Relaxed structures: Sr2SnTiO6

Biaxial strain was applied to Sr2SnTiO6 in the (100) plane. Positive strain is tensile. The atoms and the rest of the lattice relaxed, so that the only stress is the imposed one.

Sr2SnTiO6 (I4/m), relaxed in PBEsol (VASP):
{"group": "I4/m", "cell": {"a": 5.585, "c": 8.03}, "sites": [["O", "4e", 0, 0, 0.2438], ["O", "8h", 0.2009, 0.7137, 0], ["Sn", "2b", 0, 0, 0.5], ["Sr", "4d", 0, 0.5, 0.25], ["Ti", "2a", 0, 0, 0]]}

Sr2SnTiO6 (I4/m), -0.5% biaxial strain in the (100) plane, relaxed in PBEsol (VASP):
{"group": "C2/m", "cell": {"a": 7.891, "b": 7.989, "c": 5.557, "beta": 134.73}, "sites": [["O", "4g", 0, 0.2438, 0], ["O", "4i", 0.2013, 0, 0.9149], ["O", "4i", 0.2143, 0.5, 0.5131], ["Sn", "2b", 0, 0.5, 0], ["Sr", "4h", 0, 0.2498, 0.5], ["Ti", "2a", 0, 0, 0]]}

Sr2SnTiO6 (I4/m), -0.5% biaxial strain in the (100) plane, relaxed in LDA (SIESTA):
{"group": "C2/m", "cell": {"a": 7.827, "b": 7.954, "c": 5.512, "beta": 134.73}, "sites": [["O", "4g", 0, 0.2429, 0], ["O", "4i", 0.1977, 0, 0.9096], ["O", "4i", 0.2127, 0.5, 0.5151], ["Sn", "2b", 0, 0.5, 0], ["Sr", "4h", 0, 0.2498, 0.5], ["Ti", "2a", 0, 0, 0]]}

Sr2SnTiO6 (I4/m), -1% biaxial strain in the (100) plane, relaxed in PBEsol (VASP):
{"group": "C2/m", "cell": {"a": 7.884, "b": 7.949, "c": 5.529, "beta": 134.46}, "sites": [["O", "4g", 0, 0.2437, 0], ["O", "4i", 0.2017, 0, 0.9152], ["O", "4i", 0.215, 0.5, 0.5134], ["Sn", "2b", 0, 0.5, 0], ["Sr", "4h", 0, 0.2495, 0.5], ["Ti", "2a", 0, 0, 0]]}

Sr2SnTiO6 (I4/m), -1% biaxial strain in the (100) plane, relaxed in LDA (SIESTA):
{"group": "C2/m", "cell": {"a": 7.82, "b": 7.914, "c": 5.484, "beta": 134.46}, "sites": [["O", "4g", 0, 0.2429, 0], ["O", "4i", 0.1982, 0, 0.91], ["O", "4i", 0.2135, 0.5, 0.5155], ["Sn", "2b", 0, 0.5, 0], ["Sr", "4h", 0, 0.2496, 0.5], ["Ti", "2a", 0, 0, 0]]}

Sr2SnTiO6 (I4/m), -1.5% biaxial strain in the (100) plane, relaxed in PBEsol (VASP):
{"group": "C2/m", "cell": {"a": 7.878, "b": 7.909, "c": 5.501, "beta": 134.19}, "sites": [["O", "4g", 0, 0.2437, 0], ["O", "4i", 0.2022, 0, 0.9155], ["O", "4i", 0.2157, 0.5, 0.5138], ["Sn", "2b", 0, 0.5, 0], ["Sr", "4h", 0, 0.2493, 0.5], ["Ti", "2a", 0, 0, 0]]}

Sr2SnTiO6 (I4/m), -1.5% biaxial strain in the (100) plane, relaxed in LDA (SIESTA):
{"group": "C2/m", "cell": {"a": 7.813, "b": 7.874, "c": 5.456, "beta": 134.19}, "sites": [["O", "4g", 0, 0.2429, 0], ["O", "4i", 0.1988, 0, 0.9106], ["O", "4i", 0.2144, 0.5, 0.5159], ["Sn", "2b", 0, 0.5, 0], ["Sr", "4h", 0, 0.2494, 0.5], ["Ti", "2a", 0, 0, 0]]}

Sr2SnTiO6 (I4/m), -1.5% biaxial strain in the (100) plane, other dimensions held, relaxed in PBEsol (VASP):
{"group": "C2/m", "cell": {"a": 7.839, "b": 7.909, "c": 5.501, "beta": 134.57}, "sites": [["O", "4g", 0, 0.2438, 0], ["O", "4i", 0.2006, 0, 0.913], ["O", "4i", 0.2138, 0.5, 0.5134], ["Sn", "2b", 0, 0.5, 0], ["Sr", "4h", 0, 0.2497, 0.5], ["Ti", "2a", 0, 0, 0]]}

Sr2SnTiO6 (I4/m), -1.5% biaxial strain in the (100) plane, other dimensions held, relaxed in LDA (SIESTA):
{"group": "C2/m", "cell": {"a": 7.775, "b": 7.874, "c": 5.456, "beta": 134.57}, "sites": [["O", "4g", 0, 0.243, 0], ["O", "4i", 0.1972, 0, 0.908], ["O", "4i", 0.2122, 0.5, 0.5154], ["Sn", "2b", 0, 0.5, 0], ["Sr", "4h", 0, 0.2497, 0.5], ["Ti", "2a", 0, 0, 0]]}
